Relaxed structures: MgZnO2

In MgZnO2, one O atom in 18 (next to 3 Mg and 1 Zn) was replaced by N, F or Cl. All runs used one cell of 36 atoms, in which the atoms and the lattice relaxed.

N substituting for O (next to 3 Mg and 1 Zn) in MgZnO2 (P3m1), 1 in 18, spin-polarized, relaxed in PBE (Quantum ESPRESSO):
{"group": "R3m", "cell": {"a": 9.898, "c": 15.7}, "sites": [["Mg", "9b", 0.2196, 0.4393, 0.6126], ["Mg", "9b", 0.2211, 0.1105, 0.6081], ["Mg", "9b", 0.222, 0.444, 0.9418], ["N", "3a", 0, 0, 0.9043], ["O", "3a", 0, 0, 0.2396], ["O", "3a", 0, 0, 0.5711], ["O", "9b", 0.2212, 0.4425, 0.7398], ["O", "9b", 0.2219, 0.1109, 0.7352], ["O", "9b", 0.2219, 0.4438, 0.0701], ["O", "18c", 0.001, 0.3341, 0.2396], ["Zn", "3a", 0, 0, 0.111], ["Zn", "3a", 0, 0, 0.4431], ["Zn", "3a", 0, 0, 0.782], ["Zn", "18c", 0.0022, 0.3335, 0.4451]]}

Cl substituting for O (next to 3 Mg and 1 Zn) in MgZnO2 (P3m1), 1 in 18, relaxed in PBE (Quantum ESPRESSO):
{"group": "R3m", "cell": {"a": 10.034, "c": 15.852}, "sites": [["Cl", "3a", 0, 0, 0.2338], ["Mg", "9b", 0.204, 0.408, 0.9541], ["Mg", "9b", 0.2198, 0.4396, 0.604], ["Mg", "9b", 0.2219, 0.111, 0.6107], ["O", "3a", 0, 0, 0.5758], ["O", "3a", 0, 0, 0.9087], ["O", "9b", 0.2201, 0.4403, 0.7315], ["O", "9b", 0.2213, 0.4427, 0.0762], ["O", "9b", 0.222, 0.4439, 0.4057], ["O", "18c", 0.0002, 0.3324, 0.5734], ["Zn", "3a", 0, 0, 0.0774], ["Zn", "3a", 0, 0, 0.4483], ["Zn", "3a", 0, 0, 0.7767], ["Zn", "18c", 0.0005, 0.3364, 0.4458]]}
